Relaxed structures: C8H12O4

Hydrostatic pressure was applied to C8H12O4. The atoms and the lattice relaxed at each pressure.

C8H12O4 (P-1), relaxed in r2SCAN+D3(BJ):
{"group": "P-1", "cell": {"a": 5.674, "b": 5.938, "c": 6.197, "alpha": 92.32, "beta": 111.31, "gamma": 100.62}, "sites": [["C", "2i", 0.0923, 0.7323, 0.9633], ["C", "2i", 0.1667, 0.7284, 0.3817], ["C", "2i", 0.1901, 0.3766, 0.1537], ["C", "2i", 0.2455, 0.6417, 0.1868], ["H", "2i", 0.039, 0.3317, 0.6552], ["H", "2i", 0.2111, 0.9162, 0.4084], ["H", "2i", 0.2684, 0.312, 0.3218], ["H", "2i", 0.2771, 0.6643, 0.5415], ["H", "2i", 0.2881, 0.3247, 0.043], ["H", "2i", 0.4614, 0.1351, 0.8232], ["O", "2i", 0.198, 0.8926, 0.8918], ["O", "2i", 0.486, 0.2774, 0.7542]]}

C8H12O4 (P-1), relaxed in r2SCAN+D3(BJ)-ATM:
{"group": "P-1", "cell": {"a": 5.693, "b": 5.959, "c": 6.226, "alpha": 92.36, "beta": 111.27, "gamma": 100.8}, "sites": [["C", "2i", 0.0924, 0.7318, 0.9637], ["C", "2i", 0.166, 0.728, 0.38], ["C", "2i", 0.1893, 0.3774, 0.1528], ["C", "2i", 0.2449, 0.6418, 0.1861], ["H", "2i", 0.0391, 0.3329, 0.6568], ["H", "2i", 0.21, 0.9153, 0.4064], ["H", "2i", 0.2674, 0.3131, 0.3201], ["H", "2i", 0.2763, 0.6649, 0.5393], ["H", "2i", 0.2871, 0.3258, 0.0426], ["H", "2i", 0.4625, 0.1354, 0.824], ["O", "2i", 0.1981, 0.8917, 0.8925], ["O", "2i", 0.4872, 0.2769, 0.7549]]}

C8H12O4 (P-1), relaxed in HSE06+D3(BJ):
{"group": "P-1", "cell": {"a": 5.71, "b": 6.022, "c": 6.295, "alpha": 91.82, "beta": 111.6, "gamma": 101.62}, "sites": [["C", "2i", 0.0941, 0.7291, 0.9634], ["C", "2i", 0.1653, 0.7259, 0.3741], ["C", "2i", 0.1881, 0.3806, 0.153], ["C", "2i", 0.2455, 0.6419, 0.1853], ["H", "2i", 0.0404, 0.3361, 0.6638], ["H", "2i", 0.2094, 0.9116, 0.3992], ["H", "2i", 0.2651, 0.3166, 0.3188], ["H", "2i", 0.2742, 0.6649, 0.5335], ["H", "2i", 0.2854, 0.3297, 0.0452], ["H", "2i", 0.4611, 0.1367, 0.8243], ["O", "2i", 0.2007, 0.8862, 0.8921], ["O", "2i", 0.4879, 0.2761, 0.7551]]}

C8H12O4 (P-1), at 2 GPa, relaxed in r2SCAN+D3(BJ) (doubtful: two programs disagree under rVV10):
{"group": "P-1", "cell": {"a": 5.507, "b": 5.733, "c": 6.015, "alpha": 92.81, "beta": 111.35, "gamma": 98.64}, "sites": [["C", "2i", 0.0899, 0.7369, 0.9633], ["C", "2i", 0.1655, 0.731, 0.3937], ["C", "2i", 0.1972, 0.3697, 0.1574], ["C", "2i", 0.2478, 0.6418, 0.1929], ["H", "2i", 0.0449, 0.3258, 0.6456], ["H", "2i", 0.21, 0.9239, 0.4241], ["H", "2i", 0.2777, 0.6597, 0.5564], ["H", "2i", 0.2783, 0.3011, 0.3299], ["H", "2i", 0.2991, 0.3166, 0.043], ["H", "2i", 0.4568, 0.1309, 0.8176], ["O", "2i", 0.1971, 0.8989, 0.8888], ["O", "2i", 0.4784, 0.2778, 0.7467]]}

C8H12O4 (P-1), at 2 GPa, relaxed in rVV10 (doubtful: two programs disagree under rVV10):
{"group": "P-1", "cell": {"a": 5.527, "b": 5.76, "c": 6.024, "alpha": 92.38, "beta": 111.43, "gamma": 98.62}, "sites": [["C", "2i", 0.0891, 0.7375, 0.9622], ["C", "2i", 0.1674, 0.7311, 0.3959], ["C", "2i", 0.1985, 0.3694, 0.1589], ["C", "2i", 0.2484, 0.642, 0.1935], ["H", "2i", 0.0439, 0.3239, 0.6436], ["H", "2i", 0.2137, 0.9241, 0.4264], ["H", "2i", 0.279, 0.6577, 0.5594], ["H", "2i", 0.2801, 0.2999, 0.3326], ["H", "2i", 0.3014, 0.3172, 0.0443], ["H", "2i", 0.4522, 0.1298, 0.8176], ["O", "2i", 0.1951, 0.9006, 0.8851], ["O", "2i", 0.4748, 0.2781, 0.7459]]}

C8H12O4 (P-1), at 2 GPa, relaxed in r2SCAN+D3(BJ)-ATM:
{"group": "P-1", "cell": {"a": 5.519, "b": 5.749, "c": 6.028, "alpha": 92.78, "beta": 111.34, "gamma": 98.79}, "sites": [["C", "2i", 0.0901, 0.7365, 0.9633], ["C", "2i", 0.1655, 0.7309, 0.3927], ["C", "2i", 0.1966, 0.3703, 0.1573], ["C", "2i", 0.2476, 0.6418, 0.1924], ["H", "2i", 0.0445, 0.3262, 0.6464], ["H", "2i", 0.2099, 0.9234, 0.4227], ["H", "2i", 0.2774, 0.3021, 0.3294], ["H", "2i", 0.2776, 0.6603, 0.5553], ["H", "2i", 0.2982, 0.3171, 0.0431], ["H", "2i", 0.4571, 0.1313, 0.8179], ["O", "2i", 0.1971, 0.8984, 0.8891], ["O", "2i", 0.479, 0.2778, 0.7473]]}

C8H12O4 (P-1), at 2 GPa, relaxed in HSE06+D3(BJ):
{"group": "P-1", "cell": {"a": 5.528, "b": 5.775, "c": 6.062, "alpha": 92.42, "beta": 111.68, "gamma": 99.43}, "sites": [["C", "2i", 0.0919, 0.7347, 0.9629], ["C", "2i", 0.1655, 0.7298, 0.3887], ["C", "2i", 0.1956, 0.3723, 0.1575], ["C", "2i", 0.2488, 0.642, 0.1922], ["H", "2i", 0.0451, 0.3288, 0.6519], ["H", "2i", 0.2097, 0.9216, 0.4178], ["H", "2i", 0.2758, 0.3044, 0.3292], ["H", "2i", 0.2765, 0.661, 0.5521], ["H", "2i", 0.2962, 0.3187, 0.0448], ["H", "2i", 0.4548, 0.1322, 0.8176], ["O", "2i", 0.1995, 0.8945, 0.8885], ["O", "2i", 0.479, 0.2772, 0.7467]]}

C8H12O4 (P-1), at 4 GPa, relaxed in r2SCAN+D3(BJ):
{"group": "P-1", "cell": {"a": 5.404, "b": 5.6, "c": 5.919, "alpha": 92.96, "beta": 111.33, "gamma": 97.35}, "sites": [["C", "2i", 0.0883, 0.7395, 0.963], ["C", "2i", 0.1649, 0.7319, 0.4002], ["C", "2i", 0.2016, 0.3646, 0.1593], ["C", "2i", 0.249, 0.6414, 0.1961], ["H", "2i", 0.0484, 0.3219, 0.6404], ["H", "2i", 0.2103, 0.928, 0.4333], ["H", "2i", 0.2778, 0.6544, 0.5636], ["H", "2i", 0.2843, 0.2927, 0.3338], ["H", "2i", 0.3061, 0.3112, 0.0428], ["H", "2i", 0.4547, 0.1285, 0.8154], ["O", "2i", 0.1971, 0.9015, 0.8858], ["O", "2i", 0.4741, 0.2787, 0.7435]]}

C8H12O4 (P-1), at 4 GPa, relaxed in rVV10:
{"group": "P-1", "cell": {"a": 5.43, "b": 5.636, "c": 5.936, "alpha": 92.7, "beta": 111.38, "gamma": 97.44}, "sites": [["C", "2i", 0.0876, 0.7399, 0.9626], ["C", "2i", 0.1659, 0.7318, 0.402], ["C", "2i", 0.2028, 0.3649, 0.1601], ["C", "2i", 0.2493, 0.6419, 0.1968], ["H", "2i", 0.0481, 0.322, 0.6387], ["H", "2i", 0.2113, 0.928, 0.4346], ["H", "2i", 0.2789, 0.6541, 0.5665], ["H", "2i", 0.2859, 0.2923, 0.3354], ["H", "2i", 0.3081, 0.3128, 0.0433], ["H", "2i", 0.4509, 0.127, 0.8154], ["O", "2i", 0.1954, 0.9028, 0.8833], ["O", "2i", 0.471, 0.2779, 0.742]]}

C8H12O4 (P-1), at 4 GPa, relaxed in r2SCAN+D3(BJ)-ATM:
{"group": "P-1", "cell": {"a": 5.414, "b": 5.613, "c": 5.93, "alpha": 92.98, "beta": 111.33, "gamma": 97.48}, "sites": [["C", "2i", 0.0885, 0.7392, 0.9631], ["C", "2i", 0.1644, 0.7319, 0.3992], ["C", "2i", 0.2012, 0.3652, 0.1591], ["C", "2i", 0.2488, 0.6416, 0.1958], ["H", "2i", 0.0485, 0.3229, 0.6412], ["H", "2i", 0.209, 0.9277, 0.4318], ["H", "2i", 0.2776, 0.6556, 0.5627], ["H", "2i", 0.2838, 0.2938, 0.3334], ["H", "2i", 0.3055, 0.3118, 0.0428], ["H", "2i", 0.455, 0.1286, 0.8154], ["O", "2i", 0.1971, 0.9012, 0.8863], ["O", "2i", 0.4746, 0.2784, 0.7435]]}

C8H12O4 (P-1), at 4 GPa, relaxed in HSE06+D3(BJ):
{"group": "P-1", "cell": {"a": 5.418, "b": 5.63, "c": 5.949, "alpha": 92.63, "beta": 111.64, "gamma": 98.1}, "sites": [["C", "2i", 0.0904, 0.738, 0.9628], ["C", "2i", 0.1654, 0.7309, 0.3961], ["C", "2i", 0.2002, 0.3668, 0.1594], ["C", "2i", 0.2505, 0.6416, 0.1956], ["H", "2i", 0.0482, 0.3249, 0.6457], ["H", "2i", 0.2103, 0.9263, 0.428], ["H", "2i", 0.2775, 0.6561, 0.5606], ["H", "2i", 0.2821, 0.2957, 0.3336], ["H", "2i", 0.3032, 0.3125, 0.0441], ["H", "2i", 0.4518, 0.1297, 0.8152], ["O", "2i", 0.1992, 0.8987, 0.886], ["O", "2i", 0.474, 0.2782, 0.7433]]}

C8H12O4 (P-1), at 6 GPa, relaxed in r2SCAN+D3(BJ):
{"group": "P-1", "cell": {"a": 5.325, "b": 5.49, "c": 5.865, "alpha": 93.19, "beta": 111.32, "gamma": 96.25}, "sites": [["C", "2i", 0.0867, 0.7414, 0.9631], ["C", "2i", 0.1624, 0.7322, 0.4041], ["C", "2i", 0.2057, 0.3605, 0.1601], ["C", "2i", 0.2493, 0.6417, 0.1986], ["H", "2i", 0.0529, 0.3211, 0.6375], ["H", "2i", 0.2062, 0.9312, 0.4391], ["H", "2i", 0.2768, 0.6508, 0.5677], ["H", "2i", 0.2901, 0.2857, 0.3354], ["H", "2i", 0.3123, 0.3078, 0.042], ["H", "2i", 0.4546, 0.1254, 0.8136], ["O", "2i", 0.1972, 0.9022, 0.8833], ["O", "2i", 0.4716, 0.2778, 0.7401]]}

C8H12O4 (P-1), at 6 GPa, relaxed in rVV10:
{"group": "P-1", "cell": {"a": 5.358, "b": 5.53, "c": 5.88, "alpha": 92.87, "beta": 111.39, "gamma": 96.39}, "sites": [["C", "2i", 0.0861, 0.7418, 0.9627], ["C", "2i", 0.1644, 0.7319, 0.4061], ["C", "2i", 0.2064, 0.3607, 0.1608], ["C", "2i", 0.2498, 0.6416, 0.1992], ["H", "2i", 0.0515, 0.3204, 0.6355], ["H", "2i", 0.2095, 0.9307, 0.4408], ["H", "2i", 0.2783, 0.6496, 0.5707], ["H", "2i", 0.291, 0.2851, 0.3369], ["H", "2i", 0.3136, 0.3091, 0.0424], ["H", "2i", 0.4511, 0.1248, 0.8144], ["O", "2i", 0.1956, 0.9038, 0.8811], ["O", "2i", 0.4687, 0.2778, 0.7392]]}

C8H12O4 (P-1), at 6 GPa, relaxed in r2SCAN+D3(BJ)-ATM:
{"group": "P-1", "cell": {"a": 5.335, "b": 5.503, "c": 5.871, "alpha": 93.18, "beta": 111.31, "gamma": 96.37}, "sites": [["C", "2i", 0.0869, 0.7411, 0.9631], ["C", "2i", 0.1627, 0.7321, 0.4036], ["C", "2i", 0.2052, 0.361, 0.1599], ["C", "2i", 0.2493, 0.6416, 0.1982], ["H", "2i", 0.0524, 0.3213, 0.6379], ["H", "2i", 0.2066, 0.9308, 0.4383], ["H", "2i", 0.2769, 0.6512, 0.5672], ["H", "2i", 0.2894, 0.2866, 0.3351], ["H", "2i", 0.3115, 0.3081, 0.0419], ["H", "2i", 0.4546, 0.1257, 0.8137], ["O", "2i", 0.1972, 0.9021, 0.8837], ["O", "2i", 0.4719, 0.278, 0.7405]]}

C8H12O4 (P-1), at 6 GPa, relaxed in HSE06+D3(BJ):
{"group": "P-1", "cell": {"a": 5.337, "b": 5.518, "c": 5.876, "alpha": 92.96, "beta": 111.59, "gamma": 97.04}, "sites": [["C", "2i", 0.0887, 0.7401, 0.9631], ["C", "2i", 0.1632, 0.7312, 0.4013], ["C", "2i", 0.2044, 0.3629, 0.1599], ["C", "2i", 0.2509, 0.6419, 0.1984], ["H", "2i", 0.0525, 0.3241, 0.6416], ["H", "2i", 0.2067, 0.9296, 0.4353], ["H", "2i", 0.2769, 0.6526, 0.5663], ["H", "2i", 0.2884, 0.2888, 0.3351], ["H", "2i", 0.3092, 0.3093, 0.0421], ["H", "2i", 0.4518, 0.1264, 0.8136], ["O", "2i", 0.1991, 0.9001, 0.8839], ["O", "2i", 0.4714, 0.2769, 0.7396]]}

C8H12O4 (P-1), at 8 GPa, relaxed in r2SCAN+D3(BJ):
{"group": "P-1", "cell": {"a": 5.262, "b": 5.397, "c": 5.825, "alpha": 93.31, "beta": 111.33, "gamma": 95.3}, "sites": [["C", "2i", 0.0855, 0.7427, 0.9628], ["C", "2i", 0.161, 0.7325, 0.407], ["C", "2i", 0.209, 0.3568, 0.1608], ["C", "2i", 0.2497, 0.6416, 0.2003], ["H", "2i", 0.056, 0.3198, 0.6353], ["H", "2i", 0.2041, 0.9339, 0.4435], ["H", "2i", 0.2766, 0.6471, 0.5704], ["H", "2i", 0.2945, 0.2794, 0.3368], ["H", "2i", 0.3174, 0.3042, 0.0418], ["H", "2i", 0.4544, 0.1229, 0.8124], ["O", "2i", 0.1977, 0.902, 0.8805], ["O", "2i", 0.4695, 0.2777, 0.7381]]}

C8H12O4 (P-1), at 8 GPa, relaxed in rVV10:
{"group": "P-1", "cell": {"a": 5.297, "b": 5.441, "c": 5.842, "alpha": 93.0, "beta": 111.39, "gamma": 95.5}, "sites": [["C", "2i", 0.0852, 0.7429, 0.9626], ["C", "2i", 0.163, 0.7322, 0.4087], ["C", "2i", 0.2094, 0.3571, 0.1615], ["C", "2i", 0.2502, 0.6415, 0.2008], ["H", "2i", 0.0545, 0.3195, 0.6337], ["H", "2i", 0.2069, 0.9334, 0.4444], ["H", "2i", 0.2781, 0.6467, 0.5734], ["H", "2i", 0.295, 0.2791, 0.3383], ["H", "2i", 0.3182, 0.3055, 0.0423], ["H", "2i", 0.4507, 0.1226, 0.8131], ["O", "2i", 0.1962, 0.9036, 0.8787], ["O", "2i", 0.4667, 0.2778, 0.7372]]}

C8H12O4 (P-1), at 8 GPa, relaxed in r2SCAN+D3(BJ)-ATM:
{"group": "P-1", "cell": {"a": 5.271, "b": 5.407, "c": 5.832, "alpha": 93.28, "beta": 111.33, "gamma": 95.42}, "sites": [["C", "2i", 0.0856, 0.7426, 0.9629], ["C", "2i", 0.1612, 0.7323, 0.4066], ["C", "2i", 0.2085, 0.3572, 0.1606], ["C", "2i", 0.2496, 0.6416, 0.2001], ["H", "2i", 0.0555, 0.3198, 0.6356], ["H", "2i", 0.2047, 0.9334, 0.443], ["H", "2i", 0.2765, 0.6472, 0.57], ["H", "2i", 0.294, 0.28, 0.3364], ["H", "2i", 0.3166, 0.3047, 0.0416], ["H", "2i", 0.4545, 0.1233, 0.8125], ["O", "2i", 0.1976, 0.9021, 0.8809], ["O", "2i", 0.4698, 0.2778, 0.7383]]}

C8H12O4 (P-1), at 8 GPa, relaxed in HSE06+D3(BJ):
{"group": "P-1", "cell": {"a": 5.27, "b": 5.423, "c": 5.826, "alpha": 92.99, "beta": 111.54, "gamma": 96.06}, "sites": [["C", "2i", 0.0878, 0.7418, 0.9626], ["C", "2i", 0.1627, 0.732, 0.4045], ["C", "2i", 0.2071, 0.3588, 0.1614], ["C", "2i", 0.2515, 0.6415, 0.1999], ["H", "2i", 0.0547, 0.3215, 0.6384], ["H", "2i", 0.2062, 0.9328, 0.4398], ["H", "2i", 0.2776, 0.6492, 0.5696], ["H", "2i", 0.2917, 0.2825, 0.3379], ["H", "2i", 0.3141, 0.3045, 0.043], ["H", "2i", 0.4505, 0.1247, 0.8122], ["O", "2i", 0.1996, 0.9013, 0.8814], ["O", "2i", 0.469, 0.2783, 0.7384]]}
